Relaxed structures: SnGeC2

Biaxial strain was applied to SnGeC2 in the (001) plane. Positive strain is tensile. Indices refer to the conventional cell of the ordered crystal (Cm). The atoms and the rest of the lattice relaxed, so that the only stress is the imposed one.

SnGeC2 (Cm), relaxed in r2SCAN (VASP):
{"group": "Cm", "cell": {"a": 5.881, "b": 10.182, "c": 5.561, "beta": 90.01}, "sites": [["C", "2a", 0.0242, 0, 0.3604], ["C", "2a", 0.189, 0.5, 0.8908], ["C", "4b", 0.1559, 0.1553, 0.8587], ["C", "4b", 0.4875, 0.1786, 0.3919], ["Ge", "2a", 0.0066, 0, 0.9966], ["Ge", "4b", 0.1636, 0.1635, 0.5007], ["Sn", "2a", 0.173, 0.5, 0.5005], ["Sn", "4b", 0.4966, 0.17, 0.9996]]}

SnGeC2 (Cm), -0.5% biaxial strain in the (001) plane, relaxed in r2SCAN (VASP):
{"group": "Cm", "cell": {"a": 5.852, "b": 10.132, "c": 5.569, "beta": 90.01}, "sites": [["C", "2a", 0.0242, 0, 0.36], ["C", "2a", 0.1889, 0.5, 0.8904], ["C", "4b", 0.1559, 0.1554, 0.8581], ["C", "4b", 0.4875, 0.1786, 0.3916], ["Ge", "2a", 0.0067, 0, 0.9967], ["Ge", "4b", 0.1636, 0.1635, 0.5009], ["Sn", "2a", 0.1731, 0.5, 0.5011], ["Sn", "4b", 0.4965, 0.17, 0.0002]]}

SnGeC2 (Cm), -0.5% biaxial strain in the (001) plane, relaxed in PBEsol (GPAW):
{"group": "Cm", "cell": {"a": 5.842, "b": 10.114, "c": 5.561, "beta": 90.01}, "sites": [["C", "2a", 0.0228, 0, 0.3607], ["C", "2a", 0.1874, 0.5, 0.8895], ["C", "4b", 0.1565, 0.1561, 0.8589], ["C", "4b", 0.4884, 0.1778, 0.3907], ["Ge", "2a", 0.0063, 0, 0.9974], ["Ge", "4b", 0.1638, 0.1637, 0.5007], ["Sn", "2a", 0.1728, 0.5, 0.5011], ["Sn", "4b", 0.4966, 0.1698, 0.0004]]}

SnGeC2 (Cm), +0.5% biaxial strain in the (001) plane, relaxed in r2SCAN (VASP):
{"group": "Cm", "cell": {"a": 5.911, "b": 10.233, "c": 5.554, "beta": 90.01}, "sites": [["C", "2a", 0.1424, 0.5, 0.6392], ["C", "2a", 0.4776, 0.5, 0.1088], ["C", "4b", 0.0108, 0.3447, 0.1408], ["C", "4b", 0.1792, 0.1786, 0.6078], ["Ge", "2a", 0.1601, 0.5, 0.0036], ["Ge", "4b", 0.0031, 0.3364, 0.4995], ["Sn", "2a", 0.4937, 0.5, 0.5001], ["Sn", "4b", 0.17, 0.1699, 0.001]]}

SnGeC2 (Cm), +0.5% biaxial strain in the (001) plane, relaxed in PBEsol (GPAW):
{"group": "Cm", "cell": {"a": 5.901, "b": 10.216, "c": 5.544, "beta": 90.01}, "sites": [["C", "2a", 0.0228, 0, 0.3616], ["C", "2a", 0.1876, 0.5, 0.8903], ["C", "4b", 0.1565, 0.156, 0.8601], ["C", "4b", 0.4883, 0.1779, 0.3913], ["Ge", "2a", 0.0062, 0, 0.997], ["Ge", "4b", 0.1638, 0.1637, 0.5002], ["Sn", "2a", 0.1727, 0.5, 0.4998], ["Sn", "4b", 0.4968, 0.1698, 0.9991]]}

SnGeC2 (Cm), +1% biaxial strain in the (001) plane, relaxed in r2SCAN (VASP):
{"group": "Cm", "cell": {"a": 5.94, "b": 10.284, "c": 5.546, "beta": 90.01}, "sites": [["C", "2a", 0.1425, 0.5, 0.6388], ["C", "2a", 0.4775, 0.5, 0.1085], ["C", "4b", 0.0108, 0.3447, 0.1403], ["C", "4b", 0.1792, 0.1786, 0.6076], ["Ge", "2a", 0.1601, 0.5, 0.0037], ["Ge", "4b", 0.0031, 0.3364, 0.4997], ["Sn", "2a", 0.4937, 0.5, 0.5006], ["Sn", "4b", 0.17, 0.1699, 0.0016]]}

SnGeC2 (Cm), +1% biaxial strain in the (001) plane, relaxed in PBEsol (GPAW):
{"group": "Cm", "cell": {"a": 5.93, "b": 10.267, "c": 5.536, "beta": 90.01}, "sites": [["C", "2a", 0.0229, 0, 0.362], ["C", "2a", 0.1877, 0.5, 0.8908], ["C", "4b", 0.1565, 0.156, 0.8606], ["C", "4b", 0.4882, 0.1779, 0.3917], ["Ge", "2a", 0.0062, 0, 0.9968], ["Ge", "4b", 0.1638, 0.1637, 0.4999], ["Sn", "2a", 0.1727, 0.5, 0.4992], ["Sn", "4b", 0.4968, 0.1698, 0.9984]]}

SnGeC2 (Cm), +1% biaxial strain in the (001) plane, other dimensions held, relaxed in r2SCAN (VASP):
{"group": "Cm", "cell": {"a": 5.94, "b": 10.284, "c": 5.561, "beta": 90.01}, "sites": [["C", "2a", 0.1425, 0.5, 0.6389], ["C", "2a", 0.4775, 0.5, 0.1087], ["C", "4b", 0.0108, 0.3447, 0.1404], ["C", "4b", 0.1792, 0.1786, 0.6077], ["Ge", "2a", 0.1601, 0.5, 0.0038], ["Ge", "4b", 0.0031, 0.3364, 0.4996], ["Sn", "2a", 0.4938, 0.5, 0.5003], ["Sn", "4b", 0.17, 0.1699, 0.0014]]}

SnGeC2 (Cm), +1% biaxial strain in the (001) plane, other dimensions held, relaxed in PBEsol (GPAW):
{"group": "Cm", "cell": {"a": 5.93, "b": 10.267, "c": 5.553, "beta": 90.01}, "sites": [["C", "2a", 0.0228, 0, 0.3618], ["C", "2a", 0.1877, 0.5, 0.8906], ["C", "4b", 0.1565, 0.156, 0.8604], ["C", "4b", 0.4882, 0.1779, 0.3915], ["Ge", "2a", 0.0062, 0, 0.9968], ["Ge", "4b", 0.1637, 0.1637, 0.5001], ["Sn", "2a", 0.1727, 0.5, 0.4996], ["Sn", "4b", 0.4968, 0.1698, 0.9987]]}
